Relaxed structures: Ti2TaVSi4

Biaxial strain was applied to Ti2TaVSi4 in the (001) plane. Positive strain is tensile. Indices refer to the conventional cell of the ordered crystal (Pmm2). On the hexagonal axes of the simpler crystal in which V and Ta aren't told apart, (001) is of the type {10-10}. The atoms and the rest of the lattice relaxed, so that the only stress is the imposed one.

Ti2TaVSi4 (Pmm2), relaxed in PBE (VASP):
{"group": "Pmm2", "cell": {"a": 2.924, "b": 8.223, "c": 4.938}, "sites": [["Si", "2g", 0, 0.2549, 0.6199], ["Si", "2h", 0.5, 0.2501, 0.143], ["Ta", "1b", 0, 0.5, 0.9684], ["Ti", "1a", 0, 0, 0.9672], ["Ti", "1c", 0.5, 0, 0.4728], ["V", "1d", 0.5, 0.5, 0.4718]]}

Ti2TaVSi4 (Pmm2), +0.5% biaxial strain in the (001) plane, relaxed in PBE (VASP):
{"group": "Pmm2", "cell": {"a": 2.94, "b": 8.263, "c": 4.9}, "sites": [["Si", "2g", 0, 0.255, 0.6189], ["Si", "2h", 0.5, 0.2502, 0.1418], ["Ta", "1b", 0, 0.5, 0.9695], ["Ti", "1a", 0, 0, 0.9684], ["Ti", "1c", 0.5, 0, 0.4739], ["V", "1d", 0.5, 0.5, 0.4728]]}

Ti2TaVSi4 (Pmm2), +1% biaxial strain in the (001) plane, relaxed in PBE (VASP):
{"group": "Pmm2", "cell": {"a": 2.955, "b": 8.304, "c": 4.871}, "sites": [["Si", "2g", 0, 0.2552, 0.6183], ["Si", "2h", 0.5, 0.2504, 0.1407], ["Ta", "1b", 0, 0.5, 0.9704], ["Ti", "1a", 0, 0, 0.9694], ["Ti", "1c", 0.5, 0, 0.4748], ["V", "1d", 0.5, 0.5, 0.4734]]}

Ti2TaVSi4 (Pmm2), +1.5% biaxial strain in the (001) plane, relaxed in PBE (VASP):
{"group": "Pmm2", "cell": {"a": 2.97, "b": 8.346, "c": 4.846}, "sites": [["Si", "2g", 0, 0.2555, 0.6178], ["Si", "2h", 0.5, 0.2506, 0.1397], ["Ta", "1b", 0, 0.5, 0.9713], ["Ti", "1a", 0, 0, 0.9702], ["Ti", "1c", 0.5, 0, 0.4755], ["V", "1d", 0.5, 0.5, 0.474]]}

Ti2TaVSi4 (Pmm2), +1.5% biaxial strain in the (001) plane, other dimensions held, relaxed in PBE (VASP):
{"group": "Pmm2", "cell": {"a": 2.97, "b": 8.346, "c": 4.935}, "sites": [["Si", "2g", 0, 0.2555, 0.6189], ["Si", "2h", 0.5, 0.2509, 0.142], ["Ta", "1b", 0, 0.5, 0.9692], ["Ti", "1a", 0, 0, 0.9684], ["Ti", "1c", 0.5, 0, 0.4737], ["V", "1d", 0.5, 0.5, 0.473]]}
